Relaxed structures: NbCr2Se5S

A uniaxial stress strained NbCr2Se5S along [010]. Positive strain is tensile. Indices refer to the conventional cell of the ordered crystal (Cm). The atoms and the rest of the lattice relaxed, so that the only stress is the imposed one.

NbCr2Se5S (Cm), spin-polarized, relaxed in rev-vdW-DF2 (VASP):
{"group": "Cm", "cell": {"a": 13.189, "b": 3.471, "c": 8.251, "beta": 107.01}, "sites": [["Cr", "2a", 0.1591, 0.5, 0.3196], ["Cr", "2a", 0.3404, 0, 0.6871], ["Nb", "2a", 0.4947, 0.5, 0.9959], ["S", "2a", 0.306, 0.5, 0.8584], ["Se", "2a", 0.0358, 0.5, 0.7882], ["Se", "2a", 0.1468, 0, 0.5284], ["Se", "2a", 0.1998, 0, 0.1334], ["Se", "2a", 0.3537, 0.5, 0.4772], ["Se", "2a", 0.4638, 0, 0.2118]]}

NbCr2Se5S (Cm), -0.5% uniaxial strain along [010], spin-polarized, relaxed in rev-vdW-DF2 (VASP):
{"group": "Cm", "cell": {"a": 13.199, "b": 3.453, "c": 8.269, "beta": 107.11}, "sites": [["Cr", "2a", 0.1591, 0.5, 0.3195], ["Cr", "2a", 0.3405, 0, 0.6873], ["Nb", "2a", 0.4947, 0.5, 0.9959], ["S", "2a", 0.3058, 0.5, 0.8584], ["Se", "2a", 0.0358, 0.5, 0.7881], ["Se", "2a", 0.1468, 0, 0.5285], ["Se", "2a", 0.1999, 0, 0.1333], ["Se", "2a", 0.3537, 0.5, 0.4771], ["Se", "2a", 0.4638, 0, 0.2119]]}

NbCr2Se5S (Cm), +0.5% uniaxial strain along [010], spin-polarized, relaxed in rev-vdW-DF2 (VASP):
{"group": "Cm", "cell": {"a": 13.18, "b": 3.488, "c": 8.234, "beta": 106.93}, "sites": [["Cr", "2a", 0.1591, 0.5, 0.3198], ["Cr", "2a", 0.3404, 0, 0.6869], ["Nb", "2a", 0.4947, 0.5, 0.9959], ["S", "2a", 0.3061, 0.5, 0.8584], ["Se", "2a", 0.0358, 0.5, 0.7883], ["Se", "2a", 0.1468, 0, 0.5283], ["Se", "2a", 0.1998, 0, 0.1335], ["Se", "2a", 0.3537, 0.5, 0.4772], ["Se", "2a", 0.4638, 0, 0.2117]]}

NbCr2Se5S (Cm), +1% uniaxial strain along [010], spin-polarized, relaxed in rev-vdW-DF2 (VASP):
{"group": "Cm", "cell": {"a": 13.171, "b": 3.505, "c": 8.217, "beta": 106.84}, "sites": [["Cr", "2a", 0.1591, 0.5, 0.3199], ["Cr", "2a", 0.3404, 0, 0.6868], ["Nb", "2a", 0.4947, 0.5, 0.9959], ["S", "2a", 0.3061, 0.5, 0.8583], ["Se", "2a", 0.0358, 0.5, 0.7885], ["Se", "2a", 0.1468, 0, 0.5282], ["Se", "2a", 0.1997, 0, 0.1336], ["Se", "2a", 0.3537, 0.5, 0.4773], ["Se", "2a", 0.4638, 0, 0.2116]]}

NbCr2Se5S (Cm), +1% uniaxial strain along [010], other dimensions held, spin-polarized, relaxed in rev-vdW-DF2 (VASP):
{"group": "Cm", "cell": {"a": 13.19, "b": 3.505, "c": 8.251, "beta": 107.02}, "sites": [["Cr", "2a", 0.1591, 0.5, 0.3201], ["Cr", "2a", 0.3403, 0, 0.6865], ["Nb", "2a", 0.4946, 0.5, 0.9958], ["S", "2a", 0.3062, 0.5, 0.8576], ["Se", "2a", 0.0358, 0.5, 0.7894], ["Se", "2a", 0.1468, 0, 0.5276], ["Se", "2a", 0.1996, 0, 0.1344], ["Se", "2a", 0.3537, 0.5, 0.4779], ["Se", "2a", 0.4639, 0, 0.2107]]}
